Crystal record: MoSn4 (I-42m)

This crystal was derived from VSn4 (I-42m) by replacing V by Mo.

The geometry is from PBEsol (GPAW, 550 eV cutoff) under symmetry constraints. Values from the machine-learned potential PET-OMat-S and r2SCAN (VASP) follow a separate relaxation.

Computing times, on virtual CPUs of a shared Intel Xeon server
Method | k-points | One run
PBEsol (GPAW) | 5×5×5 | 2.3 min on 2 CPUs
r2SCAN (VASP) | 5×5×5 | not given
PET-OMat-S | n/a | under 1 s on 1 CPU
One run is the wall time to compute the 10-atom cell from scratch, at fixed geometry with those k-points, plus any analysis of its bands, orbitals and charges, which differs between methods.

The density of states is a broadened average over interpolated bands, and can be 20% or more from the value at the Fermi level itself.

The crystal is tetragonal (I-42m). Its 10-atom cell in POSCAR format:
MoSn4
1.0
5.8926 0 0
0 0 5.8926
0 -6.7538 0
Mo Sn
2 8
Direct
0 0 0
0.5 0.5 0.5
0.1972 0.8028 0.6624
0.1972 0.1972 0.3376
0.3028 0.6972 0.1624
0.8028 0.8028 0.3376
0.6972 0.3028 0.1624
0.6972 0.6972 0.8376
0.8028 0.1972 0.6624
0.3028 0.3028 0.8376

At 0 K, PET-OMat-S finds no imaginary vibration in a supercell of 80 atoms. In PBEsol it is unstable against its elements.

Property | PBEsol | PET-OMat-S | r2SCAN
Formation energy (eV/atom) | 0.057 | 0.141 | 0.203
Volume per atom (Å³) | 23.45 | 24.61 | 24.13
Bulk modulus (GPa) | n/a | 77 | n/a
Density of states within 0.4 eV of E_F (states/eV per atom) | 0.59 | n/a | 0.55

It has no band gap in PBEsol, and the states at the Fermi level are mainly Mo d and Sn p.